Relaxed structures: GaAl2As2Sb

In GaAl2As2Sb, every Sb atom was replaced by P or Bi. Each began in the structure of GaAl2As2Sb, and the atoms and the lattice relaxed within its symmetry.

GaAl2As2Sb (Cm), relaxed in r2SCAN (our DFT code):
{"group": "Cm", "cell": {"a": 13.683, "b": 4.131, "c": 5.833, "beta": 115.16}, "sites": [["Al", "2a", 0.0092, 0, 0.0222], ["Al", "2a", 0.333, 0, 0.3077], ["As", "2a", 0.002, 0.5, 0.2513], ["As", "2a", 0.1645, 0, 0.9142], ["Ga", "2a", 0.1581, 0.5, 0.6691], ["Sb", "2a", 0.3333, 0.5, 0.5854]]}

GaAl2As2Sb (Cm), relaxed in PBEsol (our DFT code):
{"group": "Cm", "cell": {"a": 13.658, "b": 4.125, "c": 5.82, "beta": 115.16}, "sites": [["Al", "2a", 0.0092, 0, 0.0222], ["Al", "2a", 0.333, 0, 0.3077], ["As", "2a", 0.0021, 0.5, 0.2516], ["As", "2a", 0.1646, 0, 0.9134], ["Ga", "2a", 0.158, 0.5, 0.6693], ["Sb", "2a", 0.3331, 0.5, 0.5858]]}

GaAl2As2Sb (Cm), relaxed in rev-vdW-DF2 (VASP):
{"group": "Cm", "cell": {"a": 13.762, "b": 4.159, "c": 5.866, "beta": 115.15}, "sites": [["Al", "2a", 0.0092, 0, 0.0223], ["Al", "2a", 0.333, 0, 0.308], ["As", "2a", 0.0017, 0.5, 0.2505], ["As", "2a", 0.1646, 0, 0.9147], ["Ga", "2a", 0.1581, 0.5, 0.6691], ["Sb", "2a", 0.3334, 0.5, 0.5855]]}

GaAl2As2Sb (Cm), relaxed in SCAN (GPAW):
{"group": "Cm", "cell": {"a": 13.653, "b": 4.126, "c": 5.822, "beta": 115.14}, "sites": [["Al", "2a", 0.0089, 0, 0.0218], ["Al", "2a", 0.3329, 0, 0.3083], ["As", "2a", 0.0017, 0.5, 0.2508], ["As", "2a", 0.1646, 0, 0.9147], ["Ga", "2a", 0.1586, 0.5, 0.6691], ["Sb", "2a", 0.3333, 0.5, 0.5853]]}

GaAl2As2P (Cm), relaxed in r2SCAN (our DFT code):
{"group": "Cm", "cell": {"a": 13.144, "b": 3.967, "c": 5.601, "beta": 115.2}, "sites": [["Al", "2a", 0.3334, 0, 0.3226], ["Al", "2a", 0.4959, 0.5, 0.0011], ["As", "2a", 0.1674, 0, 0.4168], ["As", "2a", 0.4993, 0, 0.749], ["Ga", "2a", 0.1708, 0.5, 0.6762], ["P", "2a", 0.3332, 0.5, 0.0842]]}

GaAl2As2P (Cm), relaxed in rev-vdW-DF2 (VASP):
{"group": "Cm", "cell": {"a": 13.212, "b": 3.988, "c": 5.629, "beta": 115.19}, "sites": [["Al", "2a", 0.3335, 0, 0.3216], ["Al", "2a", 0.4954, 0.5, 0.0011], ["As", "2a", 0.1674, 0, 0.4161], ["As", "2a", 0.499, 0, 0.749], ["Ga", "2a", 0.1712, 0.5, 0.677], ["P", "2a", 0.3335, 0.5, 0.0852]]}

GaAl2As2P (Cm), relaxed in SCAN (GPAW):
{"group": "Cm", "cell": {"a": 13.141, "b": 3.966, "c": 5.6, "beta": 115.17}, "sites": [["Al", "2a", 0.3336, 0, 0.3225], ["Al", "2a", 0.4959, 0.5, 0.0013], ["As", "2a", 0.1674, 0, 0.4158], ["As", "2a", 0.4989, 0, 0.7493], ["Ga", "2a", 0.1704, 0.5, 0.6755], ["P", "2a", 0.3337, 0.5, 0.0855]]}

GaAl2As2Bi (Cm), relaxed in PBEsol (our DFT code):
{"group": "Cm", "cell": {"a": 13.792, "b": 4.164, "c": 5.881, "beta": 115.17}, "sites": [["Al", "2a", 0.0127, 0, 0.0304], ["Al", "2a", 0.3328, 0, 0.2985], ["As", "2a", 0.0026, 0.5, 0.2516], ["As", "2a", 0.1638, 0, 0.9124], ["Bi", "2a", 0.3334, 0.5, 0.587], ["Ga", "2a", 0.1546, 0.5, 0.67]]}

GaAl2As2Bi (Cm), relaxed in rev-vdW-DF2 (VASP):
{"group": "Cm", "cell": {"a": 13.917, "b": 4.2, "c": 5.94, "beta": 115.17}, "sites": [["Al", "2a", 0.0129, 0, 0.0308], ["Al", "2a", 0.3328, 0, 0.2977], ["As", "2a", 0.0023, 0.5, 0.2508], ["As", "2a", 0.1639, 0, 0.9138], ["Bi", "2a", 0.3336, 0.5, 0.587], ["Ga", "2a", 0.1545, 0.5, 0.6699]]}

GaAl2As2Bi (Cm), relaxed in SCAN (GPAW):
{"group": "Cm", "cell": {"a": 13.783, "b": 4.163, "c": 5.884, "beta": 115.15}, "sites": [["Al", "2a", 0.0122, 0, 0.0296], ["Al", "2a", 0.3327, 0, 0.2992], ["As", "2a", 0.0023, 0.5, 0.2511], ["As", "2a", 0.1639, 0, 0.9138], ["Bi", "2a", 0.3333, 0.5, 0.5865], ["Ga", "2a", 0.1556, 0.5, 0.6697]]}

GaAl2As2Bi (Cm), held on the lattice of GaAl2As2Sb, relaxed in r2SCAN (our DFT code):
{"group": "Cm", "cell": {"a": 13.683, "b": 4.131, "c": 5.833, "beta": 115.16}, "sites": [["Al", "2a", 0.0126, 0, 0.0304], ["Al", "2a", 0.3328, 0, 0.2984], ["As", "2a", 0.0025, 0.5, 0.2513], ["As", "2a", 0.1638, 0, 0.9128], ["Bi", "2a", 0.3336, 0.5, 0.5871], ["Ga", "2a", 0.1547, 0.5, 0.67]]}

GaAl2As2Bi (Cm), held on the lattice of GaAl2As2Sb, relaxed in PBEsol (our DFT code):
{"group": "Cm", "cell": {"a": 13.658, "b": 4.125, "c": 5.82, "beta": 115.16}, "sites": [["Al", "2a", 0.0129, 0, 0.0308], ["Al", "2a", 0.3328, 0, 0.2981], ["As", "2a", 0.0027, 0.5, 0.2514], ["As", "2a", 0.1638, 0, 0.912], ["Bi", "2a", 0.3334, 0.5, 0.5876], ["Ga", "2a", 0.1544, 0.5, 0.6702]]}

GaAl2As2Bi (Cm), held on the lattice of GaAl2As2Sb, relaxed in rev-vdW-DF2 (VASP):
{"group": "Cm", "cell": {"a": 13.762, "b": 4.159, "c": 5.866, "beta": 115.15}, "sites": [["Al", "2a", 0.013, 0, 0.0313], ["Al", "2a", 0.3328, 0, 0.2978], ["As", "2a", 0.0023, 0.5, 0.2505], ["As", "2a", 0.1638, 0, 0.9131], ["Bi", "2a", 0.3337, 0.5, 0.5874], ["Ga", "2a", 0.1544, 0.5, 0.67]]}

GaAl2As2Bi (Cm), held on the lattice of GaAl2As2Sb, relaxed in SCAN (GPAW):
{"group": "Cm", "cell": {"a": 13.653, "b": 4.126, "c": 5.822, "beta": 115.14}, "sites": [["Al", "2a", 0.0122, 0, 0.0299], ["Al", "2a", 0.3328, 0, 0.299], ["As", "2a", 0.0023, 0.5, 0.2508], ["As", "2a", 0.1639, 0, 0.9134], ["Bi", "2a", 0.3334, 0.5, 0.587], ["Ga", "2a", 0.1555, 0.5, 0.6699]]}
